Relaxed structures: CsMn2P2

Biaxial strain was applied to CsMn2P2 in the (110) plane. Positive strain is tensile. The atoms and the rest of the lattice relaxed, so that the only stress is the imposed one.

CsMn2P2 (I4/mmm), -0.75% biaxial strain in the (110) plane, spin-polarized, relaxed in PBE (VASP):
{"group": "Fmmm", "cell": {"a": 5.357, "b": 5.41, "c": 14.684}, "sites": [["Cs", "4a", 0, 0, 0], ["Mn", "8f", 0.25, 0.25, 0.25], ["P", "8i", 0, 0, 0.3344]]}

CsMn2P2 (I4/mmm), -1.5% biaxial strain in the (110) plane, spin-polarized, relaxed in PBE (VASP):
{"group": "Fmmm", "cell": {"a": 5.317, "b": 5.422, "c": 14.573}, "sites": [["Cs", "4a", 0, 0, 0], ["Mn", "8f", 0.25, 0.25, 0.25], ["P", "8i", 0, 0, 0.3352]]}

CsMn2P2 (I4/mmm), -2.25% biaxial strain in the (110) plane, spin-polarized, relaxed in PBE (VASP):
{"group": "Fmmm", "cell": {"a": 5.276, "b": 5.436, "c": 14.462}, "sites": [["Cs", "4a", 0, 0, 0], ["Mn", "8f", 0.25, 0.25, 0.25], ["P", "8i", 0, 0, 0.3359]]}

CsMn2P2 (I4/mmm), -2.25% biaxial strain in the (110) plane, other dimensions held, spin-polarized, relaxed in PBE (VASP):
{"group": "Fmmm", "cell": {"a": 5.276, "b": 5.398, "c": 14.462}, "sites": [["Cs", "4a", 0, 0, 0], ["Mn", "8f", 0.25, 0.25, 0.25], ["P", "8i", 0, 0, 0.3364]]}
